Sr4IrPt3Si4 (I-42m)

Sr4IrPt3Si4 was modelled from SrIrSi (P4/nmm) by replacing 75% of the Ir by Pt in an ordered pattern.

How was it computed?
VASP relaxed the cell in r2SCAN, with PBE PAW potentials (Si, Sr_sv, Ir, Pt), a 450 eV cutoff, Gaussian smearing of 0.1 eV. That geometry also served for optPBE-vdW (VASP). A copy was also relaxed with PBEsol (VASP) and the machine-learned potential PET-MAD-S 1.6.

Computing times, on virtual CPUs of a shared Intel Xeon server
Method | k-points | One run
r2SCAN (VASP) | 6×6×6 | not given
r2SCAN (GPAW) | 6×6×6 | 12 min on 8 CPUs
PBEsol (VASP) | 6×6×6 | not given
optPBE-vdW (VASP) | 6×6×6 | not given
PET-MAD-S 1.6 | n/a | under 1 s on 1 CPU
One run is the wall time to compute the 12-atom cell from scratch, at fixed geometry with those k-points, plus any analysis of its bands, orbitals and charges, which differs between methods.

optPBE-vdW is a nonlocal van der Waals functional whose exchange was fitted to molecular dimers. The density of states is a broadened average over interpolated bands, and can be 20% or more from the value at the Fermi level itself.

Where are the atoms?
The crystal is tetragonal (I-42m). Its primitive cell in fractional coordinates:
a, b, c = 5.772, 5.772, 9.798 Å; α, β, γ = 107.13°, 107.13°, 90°
Si 0.1786 0.1703 0.8489
Si 0.6703 0.6786 0.8489
Si 0.3297 0.8297 0.1511
Si 0.8214 0.3214 0.1511
Sr 0.906 0.9016 0.3076
Sr 0.4016 0.406 0.3076
Sr 0.5984 0.0984 0.6924
Sr 0.094 0.594 0.6924
Pt 0 0 0
Pt 0.5 0.5 0
Pt 0 0.5 0
Ir 0.5 0 0

What is known of its stability?
At 0 K, PET-MAD-S 1.6 finds no imaginary vibration in a supercell of 48 atoms.

What does the calculation predict?
Formation energy (eV/atom): r2SCAN gives −0.797, PBEsol gives −0.763, PET-MAD-S 1.6 gives −0.777
Volume per atom (Å³): r2SCAN gives 24.73, PBEsol gives 22.89, PET-MAD-S 1.6 gives 26.15
Bulk modulus (GPa): PET-MAD-S 1.6 gives 23
Density of states within 0.4 eV of E_F (states/eV per atom): r2SCAN gives 0.47, PBEsol gives 0.50, optPBE-vdW gives 0.52

It has no band gap in r2SCAN.